LiAgSiO3 (Pmm2)

This crystal was built from LiAgCO3 (Pm; itself made from Ag2CO3 by substitution) by replacing C by Si.

VASP relaxed the cell in PBE, with PBE PAW potentials (Li_sv, O, Si, Ag), a 520 eV cutoff, Gaussian smearing of 0.02 eV. That geometry also served for r2SCAN (VASP). A copy was also relaxed with the machine-learned potential MACE-MPA-0.

Computing times, on virtual CPUs of a shared server
Method | k-points | One run
PBE (VASP) | 8×3×5 | 2.4 min on 1 CPU
r2SCAN (VASP) | 8×3×5 | 5.5 min on 1 CPU
MACE-MPA-0 | n/a | under 1 s on 1 CPU
One run is the wall time to compute the 12-atom cell from scratch, at fixed geometry with those k-points, plus any analysis of its bands, orbitals and charges, which differs between methods.

The cell's proportions changed by 32% as it relaxed. A machine-learned potential finds that this structure, once disturbed, distorts and gains at least 6 meV per atom.

The crystal is orthorhombic (Pmm2). Its primitive cell in JSON:
{"lattice_angstrom": [[2.9225, 0.0, 0.0841], [0.0, 10.3512, 0.0], [-0.149, 0.0, 5.1768]], "species": ["Li", "Li", "Si", "Si", "O", "O", "O", "O", "O", "O", "Ag", "Ag"], "fractional": [[0.75, 0.8171, 0.63], [0.75, 0.1829, 0.63], [0.75, 0.5, 0.7875], [0.25, 0.0, 0.2471], [0.25, 0.8713, 0.4269], [0.75, 0.364, 0.643], [0.25, 0.5, 0.9791], [0.75, 0.0, 0.0696], [0.25, 0.1287, 0.4269], [0.75, 0.636, 0.643], [0.25, 0.3295, 0.2584], [0.25, 0.6705, 0.2584]]}

Method | Band gap (eV) | Formation energy (eV/atom) | Volume per atom (Å³) | Harmonic-mean electron mass (m_e)
PBE | 1.10 | −1.837 | 13.06 | 0.479
MACE-MPA-0 | n/a | −1.955 | 13.27 | n/a
r2SCAN | 1.45 | n/a | n/a | n/a

In PBE the gap is indirect; the valence edge is mainly Ag d and O p; the conduction edge is mainly Ag s, Ag d and O s.

At 0 K, MACE-MPA-0 finds it unstable against strain.